Relaxed structures: CoGa3

In CoGa3, every Ga atom was replaced by Ge or Sn. Each began in the structure of CoGa3, and the atoms and the lattice relaxed within its symmetry.

CoSn3 (P42/mnm), spin-polarized, unstable to distortion according to a learned potential, relaxed in PBE (VASP):
{"group": "P4_2/mnm", "cell": {"a": 6.762, "c": 7.963}, "sites": [["Co", "4g", 0.1545, 0.8456, 0], ["Sn", "4c", 0, 0.5, 0], ["Sn", "8j", 0.1594, 0.1594, 0.2381]]}
